Relaxed structures: Nb2S3Se

In Nb2S3Se, one Se atom in 4 was replaced by As or Br. All runs used one cell of 24 atoms, in which the atoms and the lattice relaxed.

As substituting for Se in Nb2S3Se (P3m1), 1 in 4, relaxed in PBE+D3(BJ) (GPAW):
{"group": "P3m1", "cell": {"a": 6.652, "c": 11.519}, "sites": [["As", "1a", 0, 0, 0.599], ["Nb", "1b", "1/3", "2/3", 0.2514], ["Nb", "1b", "1/3", "2/3", 0.7592], ["Nb", "3d", 0.3278, 0.1639, 0.7566], ["Nb", "3d", 0.3404, 0.1702, 0.2484], ["S", "1a", 0, 0, 0.8911], ["S", "1c", "2/3", "1/3", 0.1112], ["S", "1c", "2/3", "1/3", 0.3852], ["S", "3d", 0.1635, 0.327, 0.383], ["S", "3d", 0.1669, 0.3337, 0.1157], ["S", "3d", 0.501, 0.0021, 0.8895], ["Se", "3d", 0.001, 0.5005, 0.6079]]}

Br substituting for Se in Nb2S3Se (P3m1), 1 in 4, relaxed in PBE+D3(BJ) (GPAW):
{"group": "P3m1", "cell": {"a": 6.659, "c": 11.804}, "sites": [["Br", "1a", 0, 0, 0.6145], ["Nb", "1b", "1/3", "2/3", 0.244], ["Nb", "1b", "1/3", "2/3", 0.7613], ["Nb", "3d", 0.3349, 0.1675, 0.2446], ["Nb", "3d", 0.3493, 0.1746, 0.7628], ["S", "1a", 0, 0, 0.8841], ["S", "1c", "2/3", "1/3", 0.1129], ["S", "1c", "2/3", "1/3", 0.3765], ["S", "3d", 0.0023, 0.5012, 0.8929], ["S", "3d", 0.1664, 0.3328, 0.1132], ["S", "3d", 0.1669, 0.3337, 0.3756], ["Se", "3d", 0.0004, 0.5002, 0.6131]]}
